NiMnV2O7 (C2)

NiMnV2O7 was built from CrMnV2O7 (C2; itself made from Mn2V2O7 by substitution) by replacing Cr by Ni.

Structure relaxed by PBEsol in the program Quantum ESPRESSO. Also run on that structure: r2SCAN (VASP). Relaxed separately: the machine-learned potential SevenNet-l3i5.

Computing times, on virtual CPUs of a shared server
Method | k-points | One run
PBEsol (Quantum ESPRESSO) | 6×6×6 | 3.2 min on 16 CPUs
r2SCAN (VASP) | 6×6×6 | not given
HSE06 (VASP) | 3×3×3 | not given
SevenNet-l3i5 | n/a | 1 s on 1 CPU
One run is the wall time to compute the 11-atom cell from scratch, at fixed geometry with those k-points, plus any analysis of its bands, orbitals and charges, which differs between methods.

The formation energy's elemental references include antiferromagnetic fcc Mn. The spins were started parallel, and another order may lie lower.

Property | Method and value
Band gap (eV) | PBEsol gives 0.00, r2SCAN gives 0.21
Formation energy (eV/atom) | PBEsol gives −1.924
Spin moment per atom (μB) | PBEsol gives 0.62, r2SCAN gives 0.64
Volume per atom (Å³) | PBEsol gives 11.67, SevenNet-l3i5 gives 12.75
Bulk modulus (GPa) | SevenNet-l3i5 gives 107

It has no band gap in PBEsol.

At 0 K, SevenNet-l3i5 finds no imaginary vibration at the zone centre.

data_NiMnV2O7
_symmetry_space_group_name_H-M 'C2'
_symmetry_Int_Tables_number 5
_cell_length_a 6.203
_cell_length_b 8.456
_cell_length_c 5.012
_cell_angle_alpha 90
_cell_angle_beta 102.41
_cell_angle_gamma 90
loop_
_atom_site_label
_atom_site_fract_x
_atom_site_fract_y
_atom_site_fract_z
O1 0 0.4539 0.5
O2 0.1896 0.671 0.2312
O3 0.2348 0.3357 0.1691
O4 0.0725 0.0117 0.2759
V1 0.244 0.4969 0.3916
Ni1 0 0.8263 0
Mn1 0 0.1894 0

Mn has 6 O at 1.96 to 2.46 Å; V has 5 O at 1.68 to 2.24 Å; Ni has 6 O at 1.97 to 2.07 Å.